Relaxed structures: C4H6N2S2Ge

In C4H6N2S2Ge, every S atom was replaced by O, Se or Te. Each began in the structure of C4H6N2S2Ge, and the atoms and the lattice relaxed within its symmetry.

C4H6N2O2Ge (Pmmn), relaxed in HSE06+D3 (VASP):
{"group": "Pmmn", "origin": 2, "cell": {"a": 7.098, "b": 9.038, "c": 5.353}, "sites": [["C", "4e", 0.25, 0.0241, 0.9711], ["C", "4f", 0.0118, 0.25, 0.3962], ["Ge", "2a", 0.25, 0.25, 0.5655], ["H", "4f", 0.03, 0.25, 0.1942], ["H", "8g", 0.0662, 0.6519, 0.5477], ["N", "4e", 0.25, 0.0904, 0.7795], ["O", "4e", 0.25, 0.5455, 0.1578]]}

C4H6N2O2Ge (Pmmn), relaxed in rVV10 (our DFT code):
{"group": "Pmmn", "origin": 2, "cell": {"a": 7.083, "b": 8.869, "c": 5.285}, "sites": [["C", "4e", 0.25, 0.0248, 0.9804], ["C", "4f", 0.0058, 0.25, 0.3849], ["Ge", "2a", 0.25, 0.25, 0.5539], ["H", "4f", 0.0239, 0.25, 0.1789], ["H", "8g", 0.0712, 0.649, 0.5565], ["N", "4e", 0.25, 0.0835, 0.7756], ["O", "4e", 0.25, 0.5396, 0.1787]]}

C4H6N2O2Ge (Pmmn), relaxed in r2SCAN+D3(BJ) (our DFT code):
{"group": "Pmmn", "origin": 2, "cell": {"a": 7.036, "b": 8.942, "c": 5.242}, "sites": [["C", "4e", 0.25, 0.0284, 0.9732], ["C", "4f", 0.0082, 0.25, 0.3806], ["Ge", "2a", 0.25, 0.25, 0.5506], ["H", "4f", 0.0249, 0.25, 0.1742], ["H", "8g", 0.0695, 0.6507, 0.5611], ["N", "4e", 0.25, 0.0878, 0.7699], ["O", "4e", 0.25, 0.5359, 0.1698]]}

C4H6N2Se2Ge (Pmmn), relaxed in rVV10 (our DFT code) (doubtful: it relaxed to a cell whose proportions differ from the given one's by over 8%):
{"group": "Pmmn", "origin": 2, "cell": {"a": 7.545, "b": 9.788, "c": 5.666}, "sites": [["C", "4e", 0.25, 0.0412, 0.898], ["C", "4f", 0.0148, 0.25, 0.3528], ["Ge", "2a", 0.25, 0.25, 0.4956], ["H", "4f", 0.0245, 0.25, 0.1602], ["H", "8g", 0.0542, 0.6577, 0.5881], ["N", "4e", 0.25, 0.1034, 0.7175], ["Se", "4e", 0.25, 0.5574, 0.1576]]}

C4H6N2Se2Ge (Pmmn), relaxed in r2SCAN+D3(BJ) (our DFT code):
{"group": "Pmmn", "origin": 2, "cell": {"a": 7.538, "b": 10.006, "c": 5.579}, "sites": [["C", "4e", 0.25, 0.0434, 0.9013], ["C", "4f", 0.0219, 0.25, 0.3526], ["Ge", "2a", 0.25, 0.25, 0.5062], ["H", "4f", 0.0364, 0.25, 0.1588], ["H", "8g", 0.0495, 0.6605, 0.593], ["N", "4e", 0.25, 0.1093, 0.7257], ["Se", "4e", 0.25, 0.5573, 0.1538]]}
